Relaxed structures: Y

In pure Y, a fraction x of the Y atoms was replaced by Hf. Every composition used one cell of 4 atoms, and the atoms and the lattice relaxed.

Y3Hf (Imm2), relaxed in PBEsol (VASP):
{"group": "Imm2", "cell": {"a": 3.449, "b": 10.783, "c": 6.023}, "sites": [["Hf", "2b", 0, 0.5, 0.3388], ["Y", "2a", 0, 0, 0.3248], ["Y", "4d", 0, 0.2407, 0.6682]]}

YHf (C2/m), relaxed in PBEsol (VASP):
{"group": "C2/m", "cell": {"a": 11.903, "b": 3.313, "c": 5.853, "beta": 118.38}, "sites": [["Hf", "4i", 0.1337, 0, 0.4699], ["Y", "4i", 0.12, 0.5, 0.9497]]}

YHf3 (Imm2), relaxed in PBEsol (VASP):
{"group": "Imm2", "cell": {"a": 3.23, "b": 10.2, "c": 5.631}, "sites": [["Hf", "2a", 0, 0, 0.3359], ["Hf", "4d", 0, 0.2544, 0.6662], ["Y", "2b", 0, 0.5, 0.3317]]}
